Relaxed structures: TaV4Ga3

Films of TaV4Ga3 were cut with (010) or (100) faces. Each has the bulk's composition, and bare surfaces. Indices refer to the conventional cell of the ordered crystal (Immm). The in-plane lattice was held at the bulk's, and all atoms relaxed.

TaV4Ga3 (Immm), relaxed in r2SCAN:
{"group": "Immm", "cell": {"a": 3.42, "b": 4.136, "c": 16.184}, "sites": [["Ga", "2c", 0, 0, 0.5], ["Ga", "4j", 0, 0.5, 0.1342], ["Ta", "2a", 0, 0, 0], ["V", "4i", 0, 0, 0.2416], ["V", "4j", 0, 0.5, 0.3727]]}

TaV4Ga3 (Immm), relaxed in PBEsol:
{"group": "Immm", "cell": {"a": 3.382, "b": 4.12, "c": 16.144}, "sites": [["Ga", "2c", 0, 0, 0.5], ["Ga", "4j", 0, 0.5, 0.1342], ["Ta", "2a", 0, 0, 0], ["V", "4i", 0, 0, 0.2416], ["V", "4j", 0, 0.5, 0.3727]]}

The (010) surface of TaV4Ga3 (Immm), 10.3 Å film, relaxed in r2SCAN:
40
Lattice="16.1871 0 0 0 3.4189 0 0 0 21.2401" pbc="T T F"
Ga 2.169 0 6.496
V 6.08 0 6.54
V 10.107 0 6.54
Ga 14.018 0 6.496
Ga 0 1.709 6.494
Ta 8.094 1.709 6.47
V 4.227 1.709 6.577
V 11.96 1.709 6.577
V 3.961 0 8.514
Ga 8.094 0 8.526
V 12.226 0 8.514
Ta 0 0 8.573
V 2.042 1.709 8.573
Ga 5.966 1.709 8.551
Ga 10.221 1.709 8.551
V 14.145 1.709 8.573
Ga 2.194 0 10.62
V 6.039 0 10.62
V 10.148 0 10.62
Ga 13.993 0 10.62
Ga 0 1.709 10.62
V 4.219 1.709 10.62
Ta 8.094 1.709 10.62
V 11.968 1.709 10.62
Ta 0 0 12.667
V 3.961 0 12.726
Ga 8.094 0 12.714
V 12.226 0 12.726
V 2.042 1.709 12.667
Ga 5.966 1.709 12.689
Ga 10.221 1.709 12.689
V 14.145 1.709 12.667
Ga 2.169 0 14.745
V 6.08 0 14.7
V 10.107 0 14.7
Ga 14.018 0 14.745
Ga 0 1.709 14.746
V 4.227 1.709 14.663
V 11.96 1.709 14.663
Ta 8.094 1.709 14.77

The (010) surface of TaV4Ga3 (Immm), 10.3 Å film, relaxed in PBEsol:
40
Lattice="16.1442 0 0 0 3.3819 0 0 0 21.2401" pbc="T T F"
Ga 2.173 0 6.502
Ga 13.972 0 6.502
Ga 0 1.691 6.458
Ta 8.072 1.691 6.471
V 6.066 0 6.568
V 10.078 0 6.568
V 4.232 1.691 6.606
V 11.913 1.691 6.606
V 3.944 0 8.53
Ga 8.072 0 8.528
V 12.201 0 8.53
Ta 0 0 8.564
V 2.03 1.691 8.574
Ga 5.947 1.691 8.569
Ga 10.197 1.691 8.569
V 14.114 1.691 8.574
Ga 2.18 0 10.62
V 6.021 0 10.62
V 10.123 0 10.62
Ga 13.965 0 10.62
Ga 0 1.691 10.62
V 4.2 1.691 10.62
Ta 8.072 1.691 10.62
V 11.944 1.691 10.62
Ta 0 0 12.676
V 3.944 0 12.71
Ga 8.072 0 12.712
V 12.201 0 12.71
V 2.03 1.691 12.666
Ga 5.947 1.691 12.671
Ga 10.197 1.691 12.671
V 14.114 1.691 12.666
V 4.232 1.691 14.634
V 11.913 1.691 14.634
Ga 2.173 0 14.738
V 6.066 0 14.673
V 10.078 0 14.673
Ga 13.972 0 14.738
Ga 0 1.691 14.782
Ta 8.072 1.691 14.769

The (100) surface of TaV4Ga3 (Immm), 8.5 Å film, relaxed in r2SCAN:
40
Lattice="16.1871 0 0 0 4.1372 0 0 0 19.7638" pbc="T T F"
Ga 0 2.069 6.247
Ga 6.062 0 6.403
Ga 10.125 0 6.403
Ta 8.094 2.069 6.46
V 1.918 0 6.551
V 14.269 0 6.551
V 4.375 2.069 6.679
V 11.812 2.069 6.679
V 3.941 0 8.132
Ga 8.094 0 8.121
V 12.246 0 8.132
Ga 2.139 2.069 8.11
Ga 14.048 2.069 8.11
Ta 0 0 8.183
V 6.072 2.069 8.2
V 10.115 2.069 8.2
V 2.096 0 9.882
Ga 5.927 0 9.882
Ga 10.26 0 9.882
V 14.091 0 9.882
Ga 0 2.069 9.882
V 4.14 2.069 9.882
Ta 8.094 2.069 9.882
V 12.047 2.069 9.882
Ta 0 0 11.581
V 3.941 0 11.632
Ga 8.094 0 11.642
V 12.246 0 11.632
V 6.072 2.069 11.563
V 10.115 2.069 11.563
Ga 2.139 2.069 11.654
Ga 14.048 2.069 11.654
V 4.375 2.069 13.084
V 11.812 2.069 13.084
V 1.918 0 13.212
V 14.269 0 13.212
Ta 8.094 2.069 13.304
Ga 6.062 0 13.361
Ga 10.125 0 13.361
Ga 0 2.069 13.517

The (100) surface of TaV4Ga3 (Immm), 8.5 Å film, relaxed in PBEsol:
40
Lattice="16.1442 0 0 0 4.1201 0 0 0 19.7638" pbc="T T F"
Ga 0 2.06 6.29
Ga 6.044 0 6.419
Ga 10.101 0 6.419
Ta 8.072 2.06 6.478
V 1.949 0 6.605
V 14.195 0 6.605
V 4.35 2.06 6.727
V 11.795 2.06 6.727
Ga 8.072 0 8.129
Ga 2.14 2.06 8.148
Ga 14.005 2.06 8.148
Ta 0 0 8.199
V 3.947 0 8.159
V 12.198 0 8.159
V 6.059 2.06 8.212
V 10.085 2.06 8.212
V 2.088 0 9.882
Ga 5.929 0 9.882
Ga 10.215 0 9.882
V 14.057 0 9.882
Ga 0 2.06 9.882
V 4.142 2.06 9.882
Ta 8.072 2.06 9.882
V 12.002 2.06 9.882
Ta 0 0 11.565
V 3.947 0 11.605
Ga 8.072 0 11.634
V 12.198 0 11.605
Ga 2.14 2.06 11.616
V 6.059 2.06 11.552
V 10.085 2.06 11.552
Ga 14.005 2.06 11.616
V 4.35 2.06 13.036
V 11.795 2.06 13.036
V 1.949 0 13.159
V 14.195 0 13.159
Ga 6.044 0 13.344
Ga 10.101 0 13.344
Ta 8.072 2.06 13.285
Ga 0 2.06 13.474
